Computed properties of Al2O2Te (I4/mmm)

Al2O2Te was modelled from Bi2O2Se (I4/mmm) by replacing Se by Te, then replacing Bi by Al.

Method
VASP relaxed the cell in r2SCAN, with PBE PAW potentials (O, Al, Te), a 520 eV cutoff, Gaussian smearing of 0.1 eV. A copy was also relaxed with PBE (GPAW) and the machine-learned potential MACE-MPA-0.

Computing times, on virtual CPUs of a shared server
Method | k-points | One run
r2SCAN (VASP) | 11×11×11 | not given
r2SCAN (GPAW) | 11×11×11 | 9 min on 4 CPUs
PBE (GPAW) | 11×11×11 | 3.6 min on 2 CPUs
revTPSS (VASP) | 11×11×11 | not given
MACE-MPA-0 | n/a | under 1 s on 1 CPU
One run is the wall time to compute the 5-atom cell from scratch, at fixed geometry with those k-points, plus any analysis of its bands, orbitals and charges, which differs between methods.

A machine-learned potential finds that this structure, once disturbed, distorts and gains at least 237 meV per atom. The density of states is a broadened average over interpolated bands, and can be 20% or more from the value at the Fermi level itself.

Structure
data_Al2O2Te
_symmetry_space_group_name_H-M 'I4/mmm'
_symmetry_Int_Tables_number 139
_cell_length_a 3.481
_cell_length_b 3.481
_cell_length_c 11.383
_cell_angle_alpha 90
_cell_angle_beta 90
_cell_angle_gamma 90
loop_
_atom_site_label
_atom_site_fract_x
_atom_site_fract_y
_atom_site_fract_z
O1 0 0.5 0.25
Te1 0 0 0
Al1 0 0 0.3216

Stability
At 0 K, MACE-MPA-0 finds it unstable, with imaginary vibration at the zone centre (down to 78i cm⁻¹).

Properties
Property | Method and value
Formation energy (eV/atom) | r2SCAN gives −1.855, PBE gives −1.624, MACE-MPA-0 gives −1.864
Volume per atom (Å³) | r2SCAN gives 13.79, PBE gives 14.28, MACE-MPA-0 gives 14.55
Density of states at E_F (states/eV per atom) | r2SCAN gives 0.25, PBE gives 0.34

It has no band gap in r2SCAN.